Relaxed structures: TiPtSn

One point defect at a time was put into TiPtSn: Ti vacancy; Pt-on-Ti antisite; Pt-on-Sn antisite. The perfect cell has 24 atoms. Its lattice was held, and the atoms relaxed.

A neutral Ti vacancy in TiPtSn (F-43m), 24-atom cell, spin-polarized, relaxed in PBEsol (VASP):
{"group": "F-43m", "cell": {"a": 12.309}, "sites": [["Pt", "16e", 0.1248, 0.1248, 0.6248], ["Pt", "16e", 0.1281, 0.1281, 0.1281], ["Sn", "4c", 0.25, 0.25, 0.25], ["Sn", "4d", 0.25, 0.25, 0.75], ["Sn", "24f", 0, 0, 0.247], ["Ti", "4b", 0, 0, 0.5], ["Ti", "24g", 0.0044, 0.25, 0.75]]}

A neutral Pt-on-Ti antisite in TiPtSn (F-43m), 24-atom cell, relaxed in PBEsol (VASP):
{"group": "F-43m", "cell": {"a": 12.309}, "sites": [["Pt", "4a", 0, 0, 0], ["Pt", "16e", 0.125, 0.125, 0.625], ["Pt", "16e", 0.1273, 0.1273, 0.1273], ["Sn", "4c", 0.25, 0.25, 0.25], ["Sn", "4d", 0.25, 0.25, 0.75], ["Sn", "24f", 0, 0, 0.2491], ["Ti", "4b", 0, 0, 0.5], ["Ti", "24g", 0.0025, 0.25, 0.75]]}

A neutral Pt-on-Sn antisite in TiPtSn (F-43m), 24-atom cell, relaxed in PBEsol (VASP):
{"group": "F-43m", "cell": {"a": 12.309}, "sites": [["Pt", "4d", 0.25, 0.25, 0.75], ["Pt", "16e", 0.123, 0.123, 0.623], ["Pt", "16e", 0.1251, 0.1251, 0.1251], ["Sn", "4c", 0.25, 0.25, 0.25], ["Sn", "24f", 0, 0, 0.2484], ["Ti", "4a", 0, 0, 0], ["Ti", "4b", 0, 0, 0.5], ["Ti", "24g", 0.0035, 0.25, 0.75]]}

A neutral Pt-on-Sn antisite in TiPtSn (F-43m), 24-atom cell, relaxed in r2SCAN (VASP):
{"group": "F-43m", "cell": {"a": 12.375}, "sites": [["Pt", "4d", 0.25, 0.25, 0.75], ["Pt", "16e", 0.1226, 0.1226, 0.6226], ["Pt", "16e", 0.1251, 0.1251, 0.1251], ["Sn", "4c", 0.25, 0.25, 0.25], ["Sn", "24f", 0, 0, 0.2482], ["Ti", "4a", 0, 0, 0], ["Ti", "4b", 0, 0, 0.5], ["Ti", "24g", 0.0035, 0.25, 0.75]]}
